Ti3Pt2NiSi3 (Imm2)

The starting structure is that of TiPtSi (F-43m), with 1/3 of the Pt replaced by Ni in one ordered arrangement.

Structure relaxed by r2SCAN in the program VASP. Also run on that structure: the hybrid HSE06 (VASP). Relaxed separately: PBEsol (VASP).

Computing times, on virtual CPUs of a shared Intel Xeon server
Method | k-points | One run
r2SCAN (VASP) | 6×6×6 | 3.2 min on 4 CPUs
PBEsol (VASP) | 6×6×6 | 2.9 min on 1 CPU
SCAN (VASP) | 6×6×6 | 6.5 min on 2 CPUs
TASK (VASP) | 6×6×6 | 32 min on 2 CPUs
r2SCAN0 (VASP) | 4×4×4 | 13 min on 16 CPUs
HSE06 (VASP) | 4×4×4 | 12 min on 16 CPUs
One run is the wall time to compute the 9-atom cell from scratch, at fixed geometry with those k-points, plus any analysis of its bands, orbitals and charges, which differs between methods.

The properties listed below are for a state with no moment on Ni. Spin-orbit coupling is left out of the properties listed below, though the crystal holds Pt.

Property | r2SCAN | HSE06 | PBEsol
Band gap (eV) | 0.95 | 1.25 | 0.86
Formation energy (eV/atom) | −0.963 | n/a | −0.914
Volume per atom (Å³) | 16.00 | n/a | 15.75
Harmonic-mean electron mass (m_e) | 1.506 | n/a | n/a
Harmonic-mean hole mass (m_e) | n/a | n/a | 1.39

In r2SCAN the gap is indirect; the valence edge is mainly Ti d; the conduction edge is mainly Ti d and Ni d. r2SCAN0 typically makes a semiconductor's gap 0.7 eV too wide. The hybrid r2SCAN0 in the program VASP disagrees on the band gap, giving 1.99 eV.

At 0 K, the machine-learned potential PET-OMat-S finds no imaginary vibration in a supercell of 36 atoms.

The crystal is orthorhombic (Imm2). Its primitive cell in POSCAR format:
Ti3Pt2NiSi3
1.0
-4.0713 0 0
0 0 -5.7903
-2.0357 -6.1067 2.8952
Si Ti Ni Pt
3 3 1 2
Direct
0.6629 0.3326 0.6742
0.3371 0.6584 0.3258
0 0.0075 0
0.661 0.8495 0.678
0.339 0.1715 0.322
0 0.4806 0
0.5 0.2503 0
0.1655 0.5844 0.6691
0.8345 0.9153 0.3309